Relaxed structures: VIr

In VIr, every V atom was replaced by Mo or W. Each began in the structure of VIr, and the atoms and the lattice relaxed within its symmetry.

VIr (Cmmm), relaxed in MS0 (VASP):
{"group": "Cmmm", "cell": {"a": 5.7, "b": 6.689, "c": 2.804}, "sites": [["Ir", "4j", 0, 0.2829, 0.5], ["V", "4g", 0.205, 0, 0]]}

MoIr (Cmmm), unstable to distortion according to a learned potential, relaxed in r2SCAN (our DFT code):
{"group": "Cmmm", "cell": {"a": 6.544, "b": 6.566, "c": 2.777}, "sites": [["Ir", "4h", 0.2032, 0.5, 0.5], ["Mo", "4i", 0, 0.1979, 0]]}

MoIr (Cmmm), unstable to distortion according to a learned potential, relaxed in r2SCAN+SOC (our DFT code):
{"group": "Cmmm", "cell": {"a": 6.518, "b": 6.598, "c": 2.775}, "sites": [["Ir", "4h", 0.2036, 0.5, 0.5], ["Mo", "4i", 0, 0.1984, 0]]}

MoIr (Cmmm), unstable to distortion according to a learned potential, relaxed in MS0 (VASP):
{"group": "Cmmm", "cell": {"a": 6.435, "b": 6.621, "c": 2.752}, "sites": [["Ir", "4h", 0.2034, 0.5, 0.5], ["Mo", "4i", 0, 0.2001, 0]]}

WIr (Cmmm), unstable to distortion according to a learned potential, relaxed in r2SCAN+SOC (our DFT code):
{"group": "Cmmm", "cell": {"a": 6.498, "b": 6.675, "c": 2.775}, "sites": [["Ir", "4h", 0.2049, 0.5, 0.5], ["W", "4i", 0, 0.2009, 0]]}

WIr (Cmmm), unstable to distortion according to a learned potential, relaxed in MS0 (VASP):
{"group": "Cmmm", "cell": {"a": 6.404, "b": 6.695, "c": 2.751}, "sites": [["Ir", "4h", 0.2046, 0.5, 0.5], ["W", "4i", 0, 0.2024, 0]]}

WIr (Cmmm), held on the lattice of VIr, relaxed in r2SCAN (our DFT code):
{"group": "Cmmm", "cell": {"a": 5.744, "b": 6.728, "c": 2.81}, "sites": [["Ir", "4j", 0, 0.2906, 0.5], ["W", "4g", 0.2091, 0, 0]]}

WIr (Cmmm), held on the lattice of VIr, relaxed in PBEsol (our DFT code):
{"group": "Cmmm", "cell": {"a": 5.765, "b": 6.672, "c": 2.78}, "sites": [["Ir", "4j", 0, 0.2915, 0.5], ["W", "4g", 0.2083, 0, 0]]}

WIr (Cmmm), held on the lattice of VIr, relaxed in r2SCAN+SOC (our DFT code):
{"group": "Cmmm", "cell": {"a": 5.743, "b": 6.728, "c": 2.809}, "sites": [["Ir", "4j", 0, 0.29, 0.5], ["W", "4g", 0.2098, 0, 0]]}

WIr (Cmmm), held on the lattice of VIr, relaxed in MS0 (VASP):
{"group": "Cmmm", "cell": {"a": 5.7, "b": 6.69, "c": 2.804}, "sites": [["Ir", "4j", 0, 0.2887, 0.5], ["W", "4g", 0.2109, 0, 0]]}
